Crystal record: Cd5SSe3Te (R3m)

This crystal was modelled from Zn5SSe3Te (R3m; itself made from ZnSe by substitution) by replacing Zn by Cd.

How was it computed?
We optimised the atoms and lattice with plane-wave r2SCAN in our DFT code, keeping the symmetry. We then ran G0W0@r2SCAN (VASP) on the result.

Computing times, on virtual CPUs of a shared AMD EPYC server
Method | k-points | One run
r2SCAN (our DFT code) | 7×7×7 | 2 min on 2 CPUs
mTASK (VASP) | 7×7×7 | not given
r2SCAN+rVV10 (our DFT code) | 7×7×7 | 2.3 min on 2 CPUs
B1WC (VASP) | 4×4×4 | not given
HSE06 (VASP) | 4×4×4 | not given
G0W0@r2SCAN (VASP) | 3×3×3 | not given
One run is the wall time to compute the 10-atom cell from scratch, at fixed geometry with those k-points, plus any analysis of its bands, orbitals and charges, which differs between methods.

The G0W0@r2SCAN gap is rough, as its basis and k-mesh aren't fully converged. Spin-orbit coupling is left out of the properties listed below, though the crystal holds Te. The formation energy's elemental references include the S8 molecule. For the thermal conductivity, force constants were fitted to randomly displaced supercells, with k-meshes of their own, for the phonons' Boltzmann equation with three-phonon, four-phonon and isotope scattering. The crystal is perfect, ordered and at its 0 K volume, and conduction and scattering by electrons are left out. With r2SCAN or PBEsol, half of about 90 measured crystals came within a fifth and nine in ten within a factor of 2, not counting the softest and most anharmonic, for which no value is given. Where a gap was too narrow for Born charges, long-range dipole forces are left out, which in tests changed a value by up to about 10%. A random alloy can conduct several times less than an ordered one, and tens of times less if its masses differ widely. A learned potential lacks long-range dipole forces, and is typically 10 to 25% from DFT.

Where are the atoms?
data_Cd5SSe3Te
_symmetry_space_group_name_H-M 'R3m'
_symmetry_Int_Tables_number 160
_cell_length_a 4.359
_cell_length_b 4.359
_cell_length_c 53.456
_cell_angle_alpha 90
_cell_angle_beta 90
_cell_angle_gamma 120
loop_
_atom_site_label
_atom_site_fract_x
_atom_site_fract_y
_atom_site_fract_z
S1 0 0 0.1469
Cd1 0 0 0.0018
Cd2 0 0 0.401
Cd3 0 0 0.8004
Cd4 0 0 0.1943
Cd5 0 0 0.6023
Se1 0 0 0.3513
Se2 0 0 0.7506
Se3 0 0 0.952
Te1 0 0 0.5494

What does the calculation predict?
Band gap (eV): r2SCAN gives 0.40, G0W0@r2SCAN gives 0.88
Formation energy (eV/atom): r2SCAN gives −0.715
Volume per atom (Å³): r2SCAN gives 29.32
Mean lattice thermal conductivity at 300 K (W/(m K)): r2SCAN gives 4.60

In r2SCAN the valence edge is mainly Te p; the conduction edge is mainly Cd s. mTASK in the program VASP disagrees on the band gap, giving 1.46 eV. Local-orbital LDA in the program SIESTA disagrees on the band gap, giving 0.00 eV.

What is known of its stability?
At 0 K, r2SCAN finds no imaginary vibration at the zone centre.